Relaxed structures: RhSn2

The amount of As in RhSn2 was varied, by putting it in place of one Sn atom in cells of 24 and 6 atoms. In each cell the atoms and the lattice relaxed.

As substituting for Sn in RhSn2 (I4/mcm), 6.25% As, relaxed in r2SCAN (our DFT code):
{"group": "Imm2", "cell": {"a": 9.005, "b": 11.456, "c": 9.077}, "sites": [["As", "2b", 0, 0.5, 0.1598], ["Rh", "8e", 0.2434, 0.377, 0.2462], ["Rh", "8e", 0.2468, 0.3745, 0.7524], ["Sn", "2a", 0, 0, 0.1645], ["Sn", "2a", 0, 0, 0.837], ["Sn", "2b", 0, 0.5, 0.8442], ["Sn", "4c", 0.1621, 0.5, 0.5008], ["Sn", "4c", 0.1639, 0, 0.4995], ["Sn", "4d", 0, 0.2478, 0.6626], ["Sn", "4d", 0, 0.2494, 0.3377], ["Sn", "8e", 0.1626, 0.2476, 0.9998]]}

As substituting for Sn in RhSn2 (I4/mcm), 6.25% As, relaxed in PBEsol (our DFT code):
{"group": "Imm2", "cell": {"a": 8.974, "b": 11.348, "c": 9.035}, "sites": [["As", "2b", 0, 0.5, 0.1615], ["Rh", "8e", 0.2443, 0.3769, 0.2464], ["Rh", "8e", 0.247, 0.3745, 0.752], ["Sn", "2a", 0, 0, 0.1641], ["Sn", "2a", 0, 0, 0.8375], ["Sn", "2b", 0, 0.5, 0.8453], ["Sn", "4c", 0.1617, 0.5, 0.5006], ["Sn", "4c", 0.1635, 0, 0.4995], ["Sn", "4d", 0, 0.2482, 0.6619], ["Sn", "4d", 0, 0.25, 0.3374], ["Sn", "8e", 0.1621, 0.248, 0.9998]]}

As substituting for Sn in RhSn2 (I4/mcm), 25% As, relaxed in r2SCAN (our DFT code):
6
Lattice="-3.1236 3.1236 2.8639 3.1236 -3.1236 2.8639 3.1763 3.1763 -2.8639" pbc="T T T"
Rh 3.158 3.158 -1.432
Sn 2.13 1.034 0
As 1.063 4.186 0
Rh 3.158 3.158 1.432
Sn 2.162 -0.961 2.864
Sn 1.034 2.13 2.864

As substituting for Sn in RhSn2 (I4/mcm), 25% As, relaxed in PBEsol (our DFT code):
6
Lattice="-3.1172 3.1172 2.8325 3.1172 -3.1172 2.8325 3.1587 3.1587 -2.8325" pbc="T T T"
Rh 3.138 3.138 -1.416
Sn 2.123 1.023 0
As 1.056 4.174 0
Rh 3.138 3.138 1.416
Sn 2.156 -0.961 2.832
Sn 1.023 2.123 2.832

As substituting for Sn in RhSn2 (I4/mcm), 25% As, relaxed in LAK (VASP):
6
Lattice="-3.1683 3.1683 2.9106 3.1683 -3.1683 2.9106 3.2237 3.2237 -2.9106" pbc="T T T"
Rh 3.206 3.206 -1.455
Sn 2.16 1.051 0
As 1.076 4.245 0
Rh 3.206 3.206 1.455
Sn 2.195 -0.973 2.911
Sn 1.051 2.16 2.911
